Relaxed structures: TaNbN2

In TaNbN2, every N atom was replaced by Sb or Bi. Each began in the structure of TaNbN2, and the atoms and the lattice relaxed within its symmetry.

TaNbBi2 (Imm2), relaxed in LDA (VASP):
{"group": "Imm2", "cell": {"a": 3.773, "b": 3.793, "c": 12.28}, "sites": [["Bi", "2a", 0, 0, 0.9197], ["Bi", "2b", 0, 0.5, 0.1695], ["Nb", "2a", 0, 0, 0.4975], ["Ta", "2b", 0, 0.5, 0.748]]}
